Relaxed structures: NaLiI2O6

In NaLiI2O6, every Li atom was replaced by Cu, Ag or In. Each began in the structure of NaLiI2O6, and the atoms and the lattice relaxed within its symmetry.

NaInI2O6 (Pc), held on the lattice of NaLiI2O6, relaxed in PBEsol (Quantum ESPRESSO):
{"group": "Pc", "cell": {"a": 5.538, "b": 10.283, "c": 7.834, "beta": 131.03}, "sites": [["I", "2a", 0.6805, 0.0241, 0.7821], ["I", "2a", 0.7732, 0.4667, 0.1774], ["In", "2a", 0.2218, 0.2349, 0.7079], ["Na", "2a", 0.3539, 0.2423, 0.2824], ["O", "2a", 0.2901, 0.0582, 0.0993], ["O", "2a", 0.3401, 0.3961, 0.9346], ["O", "2a", 0.4784, 0.1995, 0.6103], ["O", "2a", 0.6407, 0.1143, 0.9761], ["O", "2a", 0.8203, 0.1275, 0.4906], ["O", "2a", 0.8344, 0.4049, 0.4392]]}
